Relaxed structures: Cs2TiBr5I

One point defect at a time was put into Cs2TiBr5I: Ti vacancy; Cs vacancy. The perfect cell has 36 atoms. Its lattice was held, and the atoms relaxed.

Cs2TiBr5I (I4mm), relaxed in r2SCAN (our DFT code):
{"group": "I4mm", "cell": {"a": 7.813, "c": 10.895}, "sites": [["Br", "2a", 0, 0, 0.0151], ["Br", "8c", 0.2279, 0.2279, 0.2505], ["Cs", "4b", 0, 0.5, 0.0001], ["I", "2a", 0, 0, 0.5028], ["Ti", "2a", 0, 0, 0.2456]]}

Cs2TiBr5I (I4mm), relaxed in PBEsol (our DFT code):
{"group": "I4mm", "cell": {"a": 7.656, "c": 10.667}, "sites": [["Br", "2a", 0, 0, 0.0117], ["Br", "8c", 0.2308, 0.2308, 0.2508], ["Cs", "4b", 0, 0.5, 0], ["I", "2a", 0, 0, 0.5057], ["Ti", "2a", 0, 0, 0.245]]}

Cs2TiBr5I (I4mm), relaxed in GAM (VASP):
{"group": "I4mm", "cell": {"a": 7.988, "c": 11.108}, "sites": [["Br", "2a", 0, 0, 0.0162], ["Br", "8c", 0.2258, 0.2258, 0.2508], ["Cs", "4b", 0, 0.5, 0.4997], ["I", "2a", 0, 0, 0.5019], ["Ti", "2a", 0, 0, 0.245]]}

Cs2TiBr5I (I4mm), relaxed in r2SCAN+rVV10 (our DFT code):
{"group": "I4mm", "cell": {"a": 7.663, "c": 10.665}, "sites": [["Br", "2a", 0, 0, 0.0104], ["Br", "8c", 0.2321, 0.2321, 0.2508], ["Cs", "4b", 0, 0.5, 0.4999], ["I", "2a", 0, 0, 0.5067], ["Ti", "2a", 0, 0, 0.2456]]}

Cs2TiBr5I (I4mm), relaxed in LDA (SIESTA):
{"group": "I4mm", "cell": {"a": 7.424, "c": 10.306}, "sites": [["Br", "2a", 0, 0, 0.0038], ["Br", "8c", 0.2368, 0.2368, 0.2514], ["Cs", "4b", 0, 0.5, 0.0001], ["I", "2a", 0, 0, 0.5123], ["Ti", "2a", 0, 0, 0.2439]]}

A neutral Ti vacancy in Cs2TiBr5I (I4mm), 36-atom cell, relaxed in r2SCAN (our DFT code):
{"group": "I4mm", "cell": {"a": 11.049, "c": 21.791}, "sites": [["Br", "2a", 0, 0, 0.5152], ["Br", "2a", 0, 0, 0.9911], ["Br", "4b", 0, 0.5, 0.2414], ["Br", "8d", 0, 0.2278, 0.8729], ["Br", "8d", 0, 0.2437, 0.3568], ["Br", "8d", 0, 0.2705, 0.1247], ["Br", "8d", 0, 0.2738, 0.6238], ["Cs", "8c", 0.2368, 0.2368, 0.4978], ["Cs", "8c", 0.243, 0.243, 0.7431], ["I", "2a", 0, 0, 0.3534], ["I", "2a", 0, 0, 0.7467], ["I", "4b", 0, 0.5, 0.4972], ["Ti", "2a", 0, 0, 0.8778], ["Ti", "4b", 0, 0.5, 0.1265]]}

A neutral Ti vacancy in Cs2TiBr5I (I4mm), 36-atom cell, relaxed in PBEsol (our DFT code):
{"group": "I4mm", "cell": {"a": 10.828, "c": 21.335}, "sites": [["Br", "2a", 0, 0, 0.5158], ["Br", "2a", 0, 0, 0.9933], ["Br", "4b", 0, 0.5, 0.2428], ["Br", "8d", 0, 0.2306, 0.8729], ["Br", "8d", 0, 0.2474, 0.3573], ["Br", "8d", 0, 0.2678, 0.1243], ["Br", "8d", 0, 0.2708, 0.6235], ["Cs", "8c", 0.2372, 0.2372, 0.4978], ["Cs", "8c", 0.2431, 0.2431, 0.743], ["I", "2a", 0, 0, 0.3538], ["I", "2a", 0, 0, 0.7457], ["I", "4b", 0, 0.5, 0.4954], ["Ti", "2a", 0, 0, 0.8786], ["Ti", "4b", 0, 0.5, 0.1263]]}

A neutral Ti vacancy in Cs2TiBr5I (I4mm), 36-atom cell, relaxed in GAM (VASP):
{"group": "I4mm", "cell": {"a": 11.297, "c": 22.216}, "sites": [["Br", "2a", 0, 0, 0.5149], ["Br", "2a", 0, 0, 0.9932], ["Br", "4b", 0, 0.5, 0.2412], ["Br", "8d", 0, 0.2252, 0.8747], ["Br", "8d", 0, 0.2413, 0.3542], ["Br", "8d", 0, 0.2721, 0.1252], ["Br", "8d", 0, 0.2765, 0.6236], ["Cs", "8c", 0.235, 0.235, 0.4971], ["Cs", "8c", 0.2423, 0.2423, 0.7425], ["I", "2a", 0, 0, 0.3516], ["I", "2a", 0, 0, 0.7486], ["I", "4b", 0, 0.5, 0.4976], ["Ti", "2a", 0, 0, 0.8817], ["Ti", "4b", 0, 0.5, 0.1271]]}

A neutral Ti vacancy in Cs2TiBr5I (I4mm), 36-atom cell, relaxed in r2SCAN+rVV10 (our DFT code):
{"group": "I4mm", "cell": {"a": 10.837, "c": 21.33}, "sites": [["Br", "2a", 0, 0, 0.5164], ["Br", "2a", 0, 0, 0.9929], ["Br", "4b", 0, 0.5, 0.2431], ["Br", "8d", 0, 0.232, 0.8723], ["Br", "8d", 0, 0.248, 0.3592], ["Br", "8d", 0, 0.2657, 0.1241], ["Br", "8d", 0, 0.2702, 0.6234], ["Cs", "8c", 0.2395, 0.2395, 0.4974], ["Cs", "8c", 0.2453, 0.2453, 0.7434], ["I", "2a", 0, 0, 0.3542], ["I", "2a", 0, 0, 0.7444], ["I", "4b", 0, 0.5, 0.4946], ["Ti", "2a", 0, 0, 0.8769], ["Ti", "4b", 0, 0.5, 0.1259]]}

A neutral Ti vacancy in Cs2TiBr5I (I4mm), 36-atom cell, relaxed in LDA (SIESTA):
{"group": "I4mm", "cell": {"a": 10.499, "c": 20.612}, "sites": [["Br", "2a", 0, 0, 0.5188], ["Br", "2a", 0, 0, 0.9958], ["Br", "4b", 0, 0.5, 0.2455], ["Br", "8d", 0, 0.2366, 0.8715], ["Br", "8d", 0, 0.2572, 0.3616], ["Br", "8d", 0, 0.2606, 0.1231], ["Br", "8d", 0, 0.2656, 0.6228], ["Cs", "8c", 0.241, 0.241, 0.4972], ["Cs", "8c", 0.2466, 0.2466, 0.7435], ["I", "2a", 0, 0, 0.3551], ["I", "2a", 0, 0, 0.7411], ["I", "4b", 0, 0.5, 0.4909], ["Ti", "2a", 0, 0, 0.8773], ["Ti", "4b", 0, 0.5, 0.1257]]}

A neutral Cs vacancy in Cs2TiBr5I (I4mm), 36-atom cell, relaxed in r2SCAN (our DFT code):
{"group": "Fmm2", "cell": {"a": 15.625, "b": 15.625, "c": 21.791}, "sites": [["Br", "8c", 0, 0.2476, 0.2427], ["Br", "8d", 0.247, 0, 0.4934], ["Br", "16e", 0.1135, 0.1347, 0.1236], ["Br", "16e", 0.1141, 0.1385, 0.6236], ["Br", "16e", 0.1354, 0.1133, 0.3732], ["Br", "16e", 0.1375, 0.1144, 0.8765], ["Cs", "4a", 0, 0, 0.2488], ["Cs", "4a", 0, 0, 0.5009], ["Cs", "4a", 0, 0, 0.9986], ["Cs", "8b", 0.25, 0.25, 0.2497], ["Cs", "8b", 0.25, 0.25, 0.4998], ["I", "8c", 0, 0.2493, 0.9978], ["I", "8d", 0.2451, 0, 0.7493], ["Ti", "8c", 0, 0.249, 0.6302], ["Ti", "8d", 0.2479, 0, 0.8786]]}

A neutral Cs vacancy in Cs2TiBr5I (I4mm), 36-atom cell, relaxed in PBEsol (our DFT code):
{"group": "Fmm2", "cell": {"a": 15.313, "b": 15.313, "c": 21.335}, "sites": [["Br", "8c", 0, 0.248, 0.2447], ["Br", "8d", 0.2473, 0, 0.495], ["Br", "16e", 0.1148, 0.1337, 0.1236], ["Br", "16e", 0.1156, 0.1366, 0.6234], ["Br", "16e", 0.1344, 0.1146, 0.3731], ["Br", "16e", 0.1355, 0.1159, 0.8761], ["Cs", "4a", 0, 0, 0.2488], ["Cs", "4a", 0, 0, 0.5003], ["Cs", "4a", 0, 0, 0.999], ["Cs", "8b", 0.25, 0.25, 0.2497], ["Cs", "8b", 0.25, 0.25, 0.4997], ["I", "8c", 0, 0.2493, 0.9968], ["I", "8d", 0.2453, 0, 0.7478], ["Ti", "8c", 0, 0.2484, 0.6307], ["Ti", "8d", 0.2473, 0, 0.8787]]}

A neutral Cs vacancy in Cs2TiBr5I (I4mm), 36-atom cell, relaxed in GAM (VASP):
{"group": "Fmm2", "cell": {"a": 15.976, "b": 15.976, "c": 22.216}, "sites": [["Br", "8c", 0, 0.2486, 0.7438], ["Br", "8d", 0.2479, 0, 0.4922], ["Br", "16e", 0.112, 0.1384, 0.1248], ["Br", "16e", 0.1125, 0.1375, 0.6235], ["Br", "16e", 0.1365, 0.1129, 0.8757], ["Br", "16e", 0.1386, 0.1121, 0.3718], ["Cs", "4a", 0, 0, 0.0011], ["Cs", "4a", 0, 0, 0.2494], ["Cs", "4a", 0, 0, 0.4985], ["Cs", "8b", 0.25, 0.25, 0.25], ["Cs", "8b", 0.25, 0.25, 0.4998], ["I", "8c", 0, 0.2499, 0.9975], ["I", "8d", 0.2429, 0, 0.7485], ["Ti", "8c", 0, 0.2453, 0.6333], ["Ti", "8d", 0.2445, 0, 0.8784]]}

A neutral Cs vacancy in Cs2TiBr5I (I4mm), 36-atom cell, relaxed in r2SCAN+rVV10 (our DFT code):
{"group": "Fmm2", "cell": {"a": 15.325, "b": 15.325, "c": 21.33}, "sites": [["Br", "8c", 0, 0.25, 0.2456], ["Br", "8d", 0.249, 0, 0.4952], ["Br", "16e", 0.1156, 0.134, 0.1244], ["Br", "16e", 0.1161, 0.1348, 0.6236], ["Br", "16e", 0.1336, 0.1164, 0.8755], ["Br", "16e", 0.1349, 0.1152, 0.3729], ["Cs", "4a", 0, 0, 0.2492], ["Cs", "4a", 0, 0, 0.4996], ["Cs", "4a", 0, 0, 0.9999], ["Cs", "8b", 0.25, 0.25, 0.2498], ["Cs", "8b", 0.25, 0.25, 0.4997], ["I", "8c", 0, 0.2498, 0.9964], ["I", "8d", 0.2435, 0, 0.7467], ["Ti", "8c", 0, 0.2472, 0.6309], ["Ti", "8d", 0.2458, 0, 0.8779]]}

A neutral Cs vacancy in Cs2TiBr5I (I4mm), 36-atom cell, relaxed in LDA (SIESTA):
{"group": "Fmm2", "cell": {"a": 14.847, "b": 14.847, "c": 20.612}, "sites": [["Br", "8c", 0, 0.2492, 0.7492], ["Br", "8d", 0.2494, 0, 0.4982], ["Br", "16e", 0.1179, 0.1324, 0.1245], ["Br", "16e", 0.1186, 0.1316, 0.6232], ["Br", "16e", 0.1304, 0.119, 0.8749], ["Br", "16e", 0.133, 0.1176, 0.3726], ["Cs", "4a", 0, 0, 0.001], ["Cs", "4a", 0, 0, 0.2491], ["Cs", "4a", 0, 0, 0.4983], ["Cs", "8b", 0.25, 0.25, 0.2497], ["Cs", "8b", 0.25, 0.25, 0.4995], ["I", "8c", 0, 0.2499, 0.994], ["I", "8d", 0.2434, 0, 0.7436], ["Ti", "8c", 0, 0.2458, 0.6321], ["Ti", "8d", 0.2446, 0, 0.8784]]}
